Tetragonal MgIrZn2 from first principles

This crystal was derived from MgPdZn2 (P4/mmm) by replacing Pd by Ir.

Method
We optimised the atoms and lattice with plane-wave r2SCAN in our DFT code, keeping the symmetry. For comparison we relaxed it with the hybrid HSE06 (our DFT code).

Computing times, on virtual CPUs of a shared AMD EPYC server
Method | k-points | One run
r2SCAN (our DFT code) | 10×10×9 | 22 s on 1 CPU
MS2 (GPAW) | 10×10×9 | not given
HSE06 (our DFT code) | 8×8×7 | 39 s on 2 CPUs
HISS (our DFT code) | 8×8×7 | 38 s on 2 CPUs
One run is the wall time to compute the 4-atom cell from scratch, at fixed geometry with those k-points, plus any analysis of its bands, orbitals and charges, which differs between methods.

The plasma energy is the unscreened one, from the bands' slopes on the Fermi surface, which was sampled on a fine grid of its own, and not on the k-mesh. It is not the plasmon's energy, which is shifted by transitions between bands. Among metals that have been measured, Drude fits to optical data mostly come within 10% of such values for simple and noble metals. They are up to about 40% lower for transition metals and their compounds, and lower still for strongly correlated ones. The mean over directions is a root mean square. Spin-orbit coupling can matter with Ir: in tests on metals with 5d elements, it lowered the plasma energy by 5% typically and 17% at most. The product ρλ of resistivity and mean free path follows from the Fermi surface alone, which was sampled on a fine grid of its own, and not on the k-mesh. It assumes one mean free path λ for all electrons, and gives neither ρ nor λ by itself. The smaller it is, the less resistivity a thin film's or wire's surfaces add. As a guide to real films it is rough: among metals that have been measured, fits to resistivity against thickness match it for some, and are larger for most, at times tenfold. The mean over directions is a harmonic one. Spin-orbit coupling can matter with Ir: in tests on W and Pt, it raised ρλ by 10 to 25%. HSE06 tends to make a metal's bands too wide and its moments too large, so a GGA is often nearer to measurement.

Structure
data_MgIrZn2
_symmetry_space_group_name_H-M 'P4/mmm'
_symmetry_Int_Tables_number 123
_cell_length_a 3.853
_cell_length_b 3.853
_cell_length_c 3.88
_cell_angle_alpha 90
_cell_angle_beta 90
_cell_angle_gamma 90
loop_
_atom_site_label
_atom_site_fract_x
_atom_site_fract_y
_atom_site_fract_z
Mg1 0 0 0
Zn1 0 0.5 0.5
Ir1 0.5 0.5 0

Properties
Property | r2SCAN | HSE06
Formation energy (eV/atom) | −0.259 | −0.264
Volume per atom (Å³) | 14.40 | 14.65
Drude plasma energy (mean over directions), in eV | 7.03 | n/a
Resistivity times mean free path, ρλ (mean over directions), in 10⁻¹⁶ Ω m² | 8.54 | n/a

It has no band gap in r2SCAN. It has none in HSE06 or HISS either.

Stability
At 0 K, r2SCAN finds no imaginary vibration at the zone centre, though PBEsol in our DFT code finds an imaginary vibration in a supercell of 384 atoms, which may only come from too few k-points.